Relaxed structures: BaMgAu2Zn

The outermost plane of Au on both faces of a (100) film of BaMgAu2Zn was replaced by Pd, Ag or Cd. The film has 20 atoms in its cell. They relaxed, at the in-plane lattice that an earlier step gave it.

A (100) film of BaMgAu2Zn, about 9 Å thick, relaxed in PBEsol:
20
Lattice="12.3071 0 0 0 4.3333 0 0 0 19.4994" pbc="T T F"
Mg 2.887 0 6.461
Ba 6.414 2.167 6.494
Au 1.251 2.167 6.644
Au 10.778 2.167 6.645
Zn 9.338 0 6.702
Au 4.746 0 8.398
Zn 3.134 2.167 8.521
Au 7.643 0 8.718
Ba 12.228 0 8.75
Mg 9.27 2.167 8.896
Mg 3.116 0 10.604
Ba 6.074 2.167 10.749
Au 1.49 2.167 10.782
Zn 9.288 0 10.979
Au 10.9 2.167 11.101
Zn 3.184 2.167 12.798
Au 4.624 0 12.854
Au 7.404 0 12.855
Ba 0.261 0 13.006
Mg 9.041 2.167 13.038

A (100) film of BaMgAu2Zn, about 9 Å thick, relaxed in r2SCAN:
20
Lattice="12.3071 0 0 0 4.3333 0 0 0 19.4994" pbc="T T F"
Mg 2.922 0 6.383
Ba 6.407 2.167 6.396
Zn 9.302 0 6.618
Au 1.281 2.167 6.557
Au 10.764 2.167 6.613
Au 4.708 0 8.387
Zn 3.127 2.167 8.503
Au 7.658 0 8.683
Ba 12.248 0 8.738
Mg 9.272 2.167 8.872
Mg 3.118 0 10.627
Au 1.504 2.167 10.816
Ba 6.095 2.167 10.761
Zn 9.281 0 10.997
Au 10.861 2.167 11.112
Au 4.61 0 12.887
Au 7.435 0 12.942
Zn 3.149 2.167 12.881
Ba 0.253 0 13.104
Mg 9.076 2.167 13.116

A (100) film of BaMgAu2Zn, about 9 Å thick, with Pd for the outermost Au, relaxed in PBEsol:
20
Lattice="12.3071 0 0 0 4.3333 0 0 0 19.5773" pbc="T T F"
Mg 2.742 0 6.585
Ba 6.4 2.167 6.616
Pd 10.8 2.167 6.737
Zn 9.487 0 6.824
Pd 1.215 2.167 6.843
Au 4.735 0 8.444
Zn 3.097 2.167 8.537
Au 7.651 0 8.764
Ba 12.239 0 8.762
Mg 9.322 2.167 8.878
Mg 3.169 0 10.699
Au 1.497 2.167 10.813
Ba 6.086 2.167 10.815
Zn 9.251 0 11.041
Au 10.888 2.167 11.134
Pd 7.369 0 12.734
Pd 4.647 0 12.84
Zn 3.334 2.167 12.753
Ba 0.246 0 12.962
Mg 8.895 2.167 12.992

A (100) film of BaMgAu2Zn, about 9 Å thick, with Pd for the outermost Au, relaxed in r2SCAN:
20
Lattice="12.3071 0 0 0 4.3333 0 0 0 19.5773" pbc="T T F"
Mg 2.776 0 6.487
Ba 6.369 2.167 6.526
Zn 9.48 0 6.734
Pd 1.247 2.167 6.736
Pd 10.8 2.167 6.668
Au 4.679 0 8.437
Zn 3.057 2.167 8.513
Au 7.676 0 8.713
Ba 12.269 0 8.749
Mg 9.335 2.167 8.822
Mg 3.182 0 10.755
Ba 6.116 2.167 10.828
Au 1.522 2.167 10.865
Zn 9.211 0 11.064
Au 10.833 2.167 11.14
Pd 7.401 0 12.841
Zn 3.326 2.167 12.844
Pd 4.647 0 12.909
Ba 0.215 0 13.051
Mg 8.93 2.167 13.09

A (100) film of BaMgAu2Zn, about 9 Å thick, with Ag for the outermost Au, relaxed in PBEsol:
20
Lattice="12.3071 0 0 0 4.3333 0 0 0 19.5773" pbc="T T F"
Mg 2.957 0 6.511
Ba 6.4 2.167 6.544
Ag 10.763 2.167 6.536
Ag 1.234 2.167 6.57
Zn 9.322 0 6.783
Au 4.756 0 8.475
Zn 3.118 2.167 8.55
Au 7.64 0 8.779
Ba 12.232 0 8.804
Mg 9.266 2.167 8.922
Mg 3.113 0 10.655
Au 1.486 2.167 10.798
Ba 6.079 2.167 10.773
Zn 9.271 0 11.027
Au 10.91 2.167 11.102
Zn 3.168 2.167 12.795
Ba 0.247 0 13.033
Ag 4.61 0 13.041
Ag 7.387 0 13.008
Mg 9.111 2.167 13.067

A (100) film of BaMgAu2Zn, about 9 Å thick, with Ag for the outermost Au, relaxed in r2SCAN:
20
Lattice="12.3071 0 0 0 4.3333 0 0 0 19.5773" pbc="T T F"
Mg 2.988 0 6.449
Ag 1.247 2.167 6.459
Ba 6.398 2.167 6.452
Ag 10.753 2.167 6.47
Zn 9.297 0 6.717
Au 4.721 0 8.467
Zn 3.104 2.167 8.526
Au 7.658 0 8.748
Ba 12.253 0 8.789
Mg 9.269 2.167 8.898
Mg 3.116 0 10.679
Au 1.504 2.167 10.829
Ba 6.099 2.167 10.788
Zn 9.258 0 11.051
Au 10.874 2.167 11.11
Zn 3.143 2.167 12.86
Ba 0.245 0 13.125
Ag 4.599 0 13.107
Ag 7.401 0 13.118
Mg 9.142 2.167 13.128

A (100) film of BaMgAu2Zn, about 9 Å thick, with Cd for the outermost Au, relaxed in PBEsol:
20
Lattice="12.3071 0 0 0 4.3333 0 0 0 19.5773" pbc="T T F"
Cd 1.224 2.167 6.288
Cd 10.649 2.167 6.312
Mg 3.122 0 6.552
Ba 6.416 2.167 6.607
Zn 9.159 0 6.839
Au 4.832 0 8.558
Zn 3.198 2.167 8.57
Ba 12.224 0 8.699
Au 7.638 0 8.931
Mg 9.228 2.167 8.99
Mg 3.074 0 10.587
Au 1.484 2.167 10.647
Ba 6.07 2.167 10.878
Zn 9.352 0 11.007
Au 10.985 2.167 11.019
Zn 3.005 2.167 12.739
Ba 0.263 0 12.97
Mg 9.275 2.167 13.026
Cd 4.495 0 13.265
Cd 7.377 0 13.289

A (100) film of BaMgAu2Zn, about 9 Å thick, with Cd for the outermost Au, relaxed in r2SCAN:
20
Lattice="12.3071 0 0 0 4.3333 0 0 0 19.5773" pbc="T T F"
Cd 1.235 2.167 6.129
Cd 10.64 2.167 6.22
Mg 3.139 0 6.511
Ba 6.397 2.167 6.523
Zn 9.151 0 6.786
Au 4.796 0 8.564
Ba 12.261 0 8.639
Zn 3.182 2.167 8.571
Au 7.651 0 8.895
Mg 9.236 2.167 8.946
Mg 3.083 0 10.631
Au 1.498 2.167 10.682
Ba 6.107 2.167 10.938
Zn 9.335 0 11.006
Au 10.95 2.167 11.013
Zn 2.998 2.167 12.792
Ba 0.244 0 13.054
Mg 9.292 2.167 13.067
Cd 4.486 0 13.357
Cd 7.389 0 13.449
